Computed properties of Re6CdGeC2 (P4/mmm)

This crystal was built from Re6SnGeC2 (P4/mmm; itself made from Mn3SnC by substitution) by replacing Sn by Cd.

Structure relaxed by PBEsol in the program VASP. Relaxed separately: the machine-learned potential PET-OMat-S.

Computing times, on virtual CPUs of a shared server
Method | k-points | One run
PBEsol (VASP) | 8×8×4 | 2.5 min on 2 CPUs
MS2 (VASP) | 8×8×4 | 6.1 min on 2 CPUs
PET-OMat-S | n/a | under 1 s on 1 CPU
One run is the wall time to compute the 10-atom cell from scratch, at fixed geometry with those k-points, plus any analysis of its bands, orbitals and charges, which differs between methods.

A machine-learned potential finds that this structure, once disturbed, distorts and gains at least 81 meV per atom. The density of states is a broadened average over interpolated bands, and can be 20% or more from the value at the Fermi level itself. The formation energy's elemental references include diamond-cubic C.

data_Re6CdGeC2
_symmetry_space_group_name_H-M 'P4/mmm'
_symmetry_Int_Tables_number 123
_cell_length_a 4.081
_cell_length_b 4.081
_cell_length_c 8.159
_cell_angle_alpha 90
_cell_angle_beta 90
_cell_angle_gamma 90
loop_
_atom_site_label
_atom_site_fract_x
_atom_site_fract_y
_atom_site_fract_z
C1 0.5 0.5 0.2518
Ge1 0 0 0
Cd1 0 0 0.5
Re1 0.5 0.5 0
Re2 0 0.5 0.2415
Re3 0.5 0.5 0.5

Property | Method and value
Formation energy (eV/atom) | PBEsol gives 0.540, PET-OMat-S gives 0.536
Volume per atom (Å³) | PBEsol gives 13.59, PET-OMat-S gives 13.99
Density of states at E_F (states/eV per atom) | PBEsol gives 0.92

It has no band gap in PBEsol, and the states at the Fermi level are mainly Re d.

At 0 K, PET-OMat-S finds it unstable, with imaginary vibration at the zone centre (down to 113i cm⁻¹). In PBEsol it is unstable against its elements.